Relaxed structures: Ag5In3

One point defect at a time was put into Ag5In3: Ag vacancy (site 1 of 5); Ag vacancy (site 2 of 5); Ag vacancy (site 4 of 5). The perfect cell has 32 atoms. Its lattice was held, and the atoms relaxed.

Ag5In3 (P3m1), relaxed in r2SCAN:
{"group": "P3m1", "cell": {"a": 3.111, "c": 19.065}, "sites": [["Ag", "1a", 0, 0, 0.2438], ["Ag", "1a", 0, 0, 0.7632], ["Ag", "1b", "1/3", "2/3", 0.36], ["Ag", "1b", "1/3", "2/3", 0.8798], ["Ag", "1c", "2/3", "1/3", 0.1272], ["In", "1a", 0, 0, 0.0034], ["In", "1a", 0, 0, 0.4863], ["In", "1c", "2/3", "1/3", 0.6363]]}

Ag5In3 (P3m1), relaxed in PBEsol:
{"group": "P3m1", "cell": {"a": 3.074, "c": 18.838}, "sites": [["Ag", "1a", 0, 0, 0.2373], ["Ag", "1a", 0, 0, 0.7561], ["Ag", "1b", "1/3", "2/3", 0.1201], ["Ag", "1b", "1/3", "2/3", 0.6395], ["Ag", "1c", "2/3", "1/3", 0.8731], ["In", "1a", 0, 0, 0.5136], ["In", "1a", 0, 0, 0.9967], ["In", "1c", "2/3", "1/3", 0.3636]]}

Ag5In3 (P3m1), relaxed in r2SCAN+rVV10:
{"group": "P3m1", "cell": {"a": 3.085, "c": 18.949}, "sites": [["Ag", "1a", 0, 0, 0.244], ["Ag", "1a", 0, 0, 0.7627], ["Ag", "1b", "1/3", "2/3", 0.3605], ["Ag", "1b", "1/3", "2/3", 0.8797], ["Ag", "1c", "2/3", "1/3", 0.1272], ["In", "1a", 0, 0, 0.0033], ["In", "1a", 0, 0, 0.4865], ["In", "1c", "2/3", "1/3", 0.636]]}

A neutral Ag vacancy (site 1 of 5) in Ag5In3 (P3m1), 32-atom cell, relaxed in r2SCAN:
{"group": "P3m1", "cell": {"a": 6.222, "c": 19.065}, "sites": [["Ag", "1a", 0, 0, 0.7558], ["Ag", "1b", "1/3", "2/3", 0.8728], ["Ag", "1c", "2/3", "1/3", 0.1213], ["Ag", "1c", "2/3", "1/3", 0.6385], ["Ag", "3d", 0.1625, 0.3249, 0.1242], ["Ag", "3d", 0.1687, 0.3373, 0.6395], ["Ag", "3d", 0.3319, 0.166, 0.8737], ["Ag", "3d", 0.5011, 0.0021, 0.7564], ["Ag", "3d", 0.5014, 0.0027, 0.237], ["In", "1a", 0, 0, 0.5157], ["In", "1a", 0, 0, 0.9994], ["In", "1b", "1/3", "2/3", 0.3604], ["In", "3d", 0.0004, 0.5002, 0.9983], ["In", "3d", 0.328, 0.164, 0.3599], ["In", "3d", 0.5005, 0.0009, 0.5103]]}

A neutral Ag vacancy (site 1 of 5) in Ag5In3 (P3m1), 32-atom cell, relaxed in PBEsol:
{"group": "P3m1", "cell": {"a": 6.147, "c": 18.838}, "sites": [["Ag", "1a", 0, 0, 0.7557], ["Ag", "1b", "1/3", "2/3", 0.8733], ["Ag", "1c", "2/3", "1/3", 0.1214], ["Ag", "1c", "2/3", "1/3", 0.6383], ["Ag", "3d", 0.1627, 0.3254, 0.1238], ["Ag", "3d", 0.1683, 0.3366, 0.6391], ["Ag", "3d", 0.3321, 0.1661, 0.8739], ["Ag", "3d", 0.5007, 0.0014, 0.2375], ["Ag", "3d", 0.5008, 0.0016, 0.7563], ["In", "1a", 0, 0, 0.515], ["In", "1a", 0, 0, 0.999], ["In", "1b", "1/3", "2/3", 0.3612], ["In", "3d", 0.0004, 0.5002, 0.9984], ["In", "3d", 0.3278, 0.1639, 0.3596], ["In", "3d", 0.5005, 0.0011, 0.5106]]}

A neutral Ag vacancy (site 1 of 5) in Ag5In3 (P3m1), 32-atom cell, relaxed in r2SCAN+rVV10:
{"group": "P3m1", "cell": {"a": 6.171, "c": 18.949}, "sites": [["Ag", "1a", 0, 0, 0.7557], ["Ag", "1b", "1/3", "2/3", 0.8729], ["Ag", "1c", "2/3", "1/3", 0.1214], ["Ag", "1c", "2/3", "1/3", 0.6381], ["Ag", "3d", 0.1621, 0.3242, 0.1245], ["Ag", "3d", 0.1683, 0.3366, 0.639], ["Ag", "3d", 0.3325, 0.1662, 0.8737], ["Ag", "3d", 0.5009, 0.0018, 0.7562], ["Ag", "3d", 0.5011, 0.0021, 0.2375], ["In", "1a", 0, 0, 0.5148], ["In", "1a", 0, 0, 0.9991], ["In", "1b", "1/3", "2/3", 0.3611], ["In", "3d", 0.0006, 0.5003, 0.9985], ["In", "3d", 0.3277, 0.1639, 0.36], ["In", "3d", 0.5005, 0.001, 0.5102]]}

A neutral Ag vacancy (site 2 of 5) in Ag5In3 (P3m1), 32-atom cell, relaxed in r2SCAN:
{"group": "P3m1", "cell": {"a": 6.222, "c": 19.065}, "sites": [["Ag", "1a", 0, 0, 0.641], ["Ag", "1b", "1/3", "2/3", 0.2348], ["Ag", "1b", "1/3", "2/3", 0.7562], ["Ag", "1c", "2/3", "1/3", 0.8757], ["Ag", "3d", 0.1683, 0.3366, 0.8737], ["Ag", "3d", 0.3208, 0.1604, 0.2326], ["Ag", "3d", 0.3344, 0.1672, 0.7577], ["Ag", "3d", 0.5007, 0.0014, 0.6407], ["Ag", "3d", 0.5009, 0.0018, 0.1202], ["In", "1b", "1/3", "2/3", 0.5138], ["In", "1b", "1/3", "2/3", 0.9993], ["In", "1c", "2/3", "1/3", 0.3632], ["In", "3d", 0.1664, 0.3327, 0.3607], ["In", "3d", 0.3288, 0.1644, 0.9998], ["In", "3d", 0.3335, 0.1668, 0.5131]]}

A neutral Ag vacancy (site 2 of 5) in Ag5In3 (P3m1), 32-atom cell, relaxed in PBEsol:
{"group": "P3m1", "cell": {"a": 6.147, "c": 18.838}, "sites": [["Ag", "1a", 0, 0, 0.6401], ["Ag", "1b", "1/3", "2/3", 0.2358], ["Ag", "1b", "1/3", "2/3", 0.7563], ["Ag", "1c", "2/3", "1/3", 0.8757], ["Ag", "3d", 0.1678, 0.3356, 0.874], ["Ag", "3d", 0.3214, 0.1607, 0.2333], ["Ag", "3d", 0.3341, 0.167, 0.7575], ["Ag", "3d", 0.5004, 0.0008, 0.1201], ["Ag", "3d", 0.5006, 0.0012, 0.6402], ["In", "1b", "1/3", "2/3", 0.5137], ["In", "1b", "1/3", "2/3", 0.9988], ["In", "1c", "2/3", "1/3", 0.3611], ["In", "3d", 0.1663, 0.3327, 0.3612], ["In", "3d", 0.3289, 0.1645, 0.0001], ["In", "3d", 0.3339, 0.1669, 0.5129]]}

A neutral Ag vacancy (site 2 of 5) in Ag5In3 (P3m1), 32-atom cell, relaxed in r2SCAN+rVV10:
{"group": "P3m1", "cell": {"a": 6.171, "c": 18.949}, "sites": [["Ag", "1a", 0, 0, 0.6404], ["Ag", "1b", "1/3", "2/3", 0.2358], ["Ag", "1b", "1/3", "2/3", 0.7562], ["Ag", "1c", "2/3", "1/3", 0.8759], ["Ag", "3d", 0.1677, 0.3354, 0.8738], ["Ag", "3d", 0.3207, 0.1603, 0.2328], ["Ag", "3d", 0.3346, 0.1673, 0.7575], ["Ag", "3d", 0.5001, 0.0001, 0.1203], ["Ag", "3d", 0.5005, 0.001, 0.6402], ["In", "1b", "1/3", "2/3", 0.5134], ["In", "1b", "1/3", "2/3", 0.9987], ["In", "1c", "2/3", "1/3", 0.3623], ["In", "3d", 0.1663, 0.3326, 0.3613], ["In", "3d", 0.3287, 0.1643, 0.0003], ["In", "3d", 0.3337, 0.1669, 0.5128]]}

A neutral Ag vacancy (site 4 of 5) in Ag5In3 (P3m1), 32-atom cell, relaxed in r2SCAN:
{"group": "P3m1", "cell": {"a": 6.222, "c": 19.065}, "sites": [["Ag", "1a", 0, 0, 0.1211], ["Ag", "1b", "1/3", "2/3", 0.2368], ["Ag", "1b", "1/3", "2/3", 0.7551], ["Ag", "1c", "2/3", "1/3", 0.8695], ["Ag", "3d", 0.0003, 0.5002, 0.1198], ["Ag", "3d", 0.0021, 0.501, 0.6402], ["Ag", "3d", 0.1664, 0.3328, 0.8709], ["Ag", "3d", 0.3232, 0.1616, 0.7531], ["Ag", "3d", 0.339, 0.1695, 0.2374], ["In", "1b", "1/3", "2/3", 0.5125], ["In", "1b", "1/3", "2/3", 0.995], ["In", "1c", "2/3", "1/3", 0.3729], ["In", "3d", 0.1663, 0.3325, 0.363], ["In", "3d", 0.327, 0.1635, 0.5194], ["In", "3d", 0.3333, 0.1666, 0.9955]]}

A neutral Ag vacancy (site 4 of 5) in Ag5In3 (P3m1), 32-atom cell, relaxed in PBEsol:
{"group": "P3m1", "cell": {"a": 6.147, "c": 18.838}, "sites": [["Ag", "1a", 0, 0, 0.121], ["Ag", "1b", "1/3", "2/3", 0.2375], ["Ag", "1b", "1/3", "2/3", 0.7551], ["Ag", "1c", "2/3", "1/3", 0.8699], ["Ag", "3d", 0.0004, 0.5002, 0.1197], ["Ag", "3d", 0.0025, 0.5012, 0.6396], ["Ag", "3d", 0.1662, 0.3324, 0.8712], ["Ag", "3d", 0.3241, 0.162, 0.7529], ["Ag", "3d", 0.3382, 0.1691, 0.238], ["In", "1b", "1/3", "2/3", 0.5122], ["In", "1b", "1/3", "2/3", 0.9951], ["In", "1c", "2/3", "1/3", 0.3714], ["In", "3d", 0.1662, 0.3325, 0.3634], ["In", "3d", 0.3272, 0.1636, 0.5191], ["In", "3d", 0.3333, 0.1667, 0.9956]]}

A neutral Ag vacancy (site 4 of 5) in Ag5In3 (P3m1), 32-atom cell, relaxed in r2SCAN+rVV10:
{"group": "P3m1", "cell": {"a": 6.171, "c": 18.949}, "sites": [["Ag", "1a", 0, 0, 0.1211], ["Ag", "1b", "1/3", "2/3", 0.2374], ["Ag", "1b", "1/3", "2/3", 0.7552], ["Ag", "1c", "2/3", "1/3", 0.8692], ["Ag", "3d", 0.0004, 0.5002, 0.1199], ["Ag", "3d", 0.003, 0.5015, 0.6397], ["Ag", "3d", 0.1662, 0.3323, 0.871], ["Ag", "3d", 0.3226, 0.1613, 0.7525], ["Ag", "3d", 0.3385, 0.1693, 0.2379], ["In", "1b", "1/3", "2/3", 0.5119], ["In", "1b", "1/3", "2/3", 0.995], ["In", "1c", "2/3", "1/3", 0.3732], ["In", "3d", 0.1662, 0.3324, 0.3634], ["In", "3d", 0.3268, 0.1634, 0.5194], ["In", "3d", 0.3334, 0.1667, 0.9955]]}
